Relaxed structures: Hf2FeSi

In Hf2FeSi, every Si atom was replaced by Ge or Pb. Each began in the structure of Hf2FeSi, and the atoms and the lattice relaxed within its symmetry.

Hf2FeSi (Cmcm), spin-polarized, relaxed in PBEsol:
{"group": "Cmcm", "cell": {"a": 3.254, "b": 18.908, "c": 4.137}, "sites": [["Fe", "4c", 0, 0.4398, 0.75], ["Hf", "4c", 0, 0.0594, 0.75], ["Hf", "4c", 0, 0.3016, 0.25], ["Si", "4c", 0, 0.1555, 0.25]]}
